Relaxed structures: SiGe

One point defect at a time was put into SiGe: Si vacancy (next to 4 Si); Ge vacancy (site 1 of 4); H interstitial. The perfect cell has 32 atoms. Its lattice was held, and the atoms relaxed.

A neutral Si vacancy (next to 4 Si) in SiGe (P3m1), 32-atom cell, relaxed in PBEsol (GPAW):
{"group": "P3m1", "cell": {"a": 7.827, "c": 12.919}, "sites": [["Ge", "1b", "1/3", "2/3", 0.9718], ["Ge", "1c", "2/3", "1/3", 0.0334], ["Ge", "1c", "2/3", "1/3", 0.5297], ["Ge", "1c", "2/3", "1/3", 0.721], ["Ge", "3d", 0.1663, 0.3326, 0.0438], ["Ge", "3d", 0.1689, 0.3378, 0.715], ["Ge", "3d", 0.1744, 0.3487, 0.52], ["Ge", "3d", 0.3302, 0.1651, 0.9686], ["Si", "1b", "1/3", "2/3", 0.424], ["Si", "1b", "1/3", "2/3", 0.7841], ["Si", "1c", "2/3", "1/3", 0.2212], ["Si", "3d", 0.1666, 0.3332, 0.2316], ["Si", "3d", 0.331, 0.1655, 0.7796], ["Si", "3d", 0.3331, 0.1665, 0.4675], ["Si", "3d", 0.3369, 0.1685, 0.285]]}

A neutral Ge vacancy (site 1 of 4) in SiGe (P3m1), 32-atom cell, relaxed in PBEsol (GPAW):
{"group": "P3m1", "cell": {"a": 7.827, "c": 12.919}, "sites": [["Ge", "1a", 0, 0, 0.5276], ["Ge", "1a", 0, 0, 0.7191], ["Ge", "1c", "2/3", "1/3", 0.9674], ["Ge", "3d", 0.0012, 0.5006, 0.5266], ["Ge", "3d", 0.0018, 0.5009, 0.7201], ["Ge", "3d", 0.1565, 0.313, 0.9747], ["Ge", "3d", 0.5001, 0.0002, 0.0366], ["Si", "1a", 0, 0, 0.2052], ["Si", "1c", "2/3", "1/3", 0.2823], ["Si", "1c", "2/3", "1/3", 0.4659], ["Si", "1c", "2/3", "1/3", 0.78], ["Si", "3d", 0.1636, 0.3272, 0.2762], ["Si", "3d", 0.1655, 0.3311, 0.4621], ["Si", "3d", 0.1663, 0.3325, 0.786], ["Si", "3d", 0.5004, 0.0007, 0.2233]]}

A neutral H interstitial in SiGe (P3m1), 32-atom cell, relaxed in PBEsol (GPAW):
33
Lattice="7.827 0 0 -3.9135 6.7784 0 0 0 12.919" pbc="T T T"
Ge 0.053 2.221 0.46
Ge 3.962 2.244 0.51
Ge -1.933 5.593 0.517
Ge 1.976 5.608 0.479
Si 0.027 2.234 2.885
Si 3.941 2.228 2.916
Si -1.945 5.626 2.923
Si 1.979 5.606 2.889
Si 5.899 1.087 3.618
Si 0.017 4.495 3.629
Si 1.976 1.112 3.66
Si 3.933 4.483 3.653
Si 1.973 1.115 6.033
Si 5.88 1.083 5.974
Si 0.014 4.511 5.985
Si 3.928 4.483 6.015
Ge 3.951 2.222 6.813
Ge -0.018 2.251 6.753
Ge -1.947 5.627 6.794
Ge 1.974 5.614 6.809
Ge -0.337 2.443 9.171
Ge -2.031 5.658 9.248
Ge 4.099 2.217 9.273
Ge 1.966 5.542 9.273
H 1.26 2.092 9.708
Si 3.929 4.451 10.121
Si -0.072 4.614 10.122
Si 2.293 0.995 10.214
Si 5.934 0.983 10.161
Ge 0.015 4.488 12.523
Ge 3.937 4.491 12.528
Ge 2.035 1.071 12.584
Ge 5.906 1.094 12.555
